Computed properties of Ni2Se3 (Cmcm)

Ni2Se3 was modelled from Pd2Se3 (Cmcm) by replacing Pd by Ni.

Method
VASP relaxed the cell in r2SCAN+rVV10, with PBE PAW potentials (Ni, Se), a 500 eV cutoff, Gaussian smearing of 0.1 eV. That geometry also served for the hybrid HSE06 (VASP). A copy was also relaxed with rev-vdW-DF2 (VASP).

Computing times, on virtual CPUs of a shared Intel Xeon server
Method | k-points | One run
r2SCAN+rVV10 (VASP) | 6×6×5 | not given
rev-vdW-DF2 (VASP) | 6×6×5 | not given
r2SCAN (VASP) | 6×6×5 | not given
B3PW91 (VASP) | 3×3×3 | not given
HSE06 (VASP) | 6×6×6 | not given
PBEsol+DMFT (w2dynamics) | 6×6×6 | 10 min on 8 CPUs
One run is the wall time to compute the 10-atom cell from scratch, at fixed geometry with those k-points, plus any analysis of its bands, orbitals and charges, which differs between methods. HSE06 (VASP) takes its exact exchange from every second k-point along each axis. DMFT's k-points and times are for primitive cells, which can have fewer atoms, and one run covers its bands and all the iterations of its loop.

The properties listed below are for a state with no moment on Ni. Optical values are for the mean permittivity over polarisations, from direct transitions, broadened by 0.1 eV or more, and lack excitons, local fields and phonons. They have a k-mesh of their own (8×8×8), which can leave them a few per cent off. For HSE06 they come from the transitions of r2SCAN+rVV10, all moved by the difference between the direct gaps, which can jump by a few tenths of an eV where that gap changes its k-point or its bands. The onset of absorption is not the band gap. In tests on known crystals, it was typically 23% too low in PBEsol and 8% too low in r2SCAN, but 9% too high with the hybrid HSE06.

Structure
The crystal is orthorhombic (Cmcm). Its primitive cell in extended XYZ format, in Å:
10
Lattice="2.9556 -6.4101 0 2.9556 6.4101 0 0 0 5.347" pbc="T T T"
Se 2.956 -4.463 1.337
Se 2.956 4.463 4.01
Se 4.154 -1.361 1.337
Se 1.757 1.361 4.01
Se 4.154 1.361 4.01
Se 1.757 -1.361 1.337
Ni 1.478 3.205 0
Ni 1.478 3.205 2.674
Ni 1.478 -3.205 0
Ni 1.478 -3.205 2.674

Properties
Property | r2SCAN+rVV10 | HSE06 | rev-vdW-DF2
Band gap (eV) | 0.38 | 1.29 | 0.14
Formation energy (eV/atom) | −0.253 | n/a | −0.207
Volume per atom (Å³) | 20.26 | n/a | 20.20
Onset of strong absorption (10 per μm), in eV | 0.86 | 1.71 | 0.63
Reflectance at 589 nm (%) | 43.5 | 39.6 | 48.6
Refractive index at 589 nm | 3.58 | 3.89 | 3.30

In r2SCAN+rVV10 the gap is indirect; the valence edge is mainly Ni d; the conduction edge is mainly Ni d and Se p. The hybrid B3PW91 in the program VASP disagrees on the band gap, giving 1.68 eV. Dynamical mean-field theory (PBEsol+DMFT in w2dynamics; U = 8.5 eV and J = 0.93 eV on Ni d; a static U of 3 eV on Se p) describes the paramagnet at 600 K. Such results depend on U and J, and a gap is typically 0.6 eV off. The paramagnet is an insulator, whose states are 81% Ni d just below the gap and 42% just above. It has a gap of about 0.2 eV and no large unscreened d moment.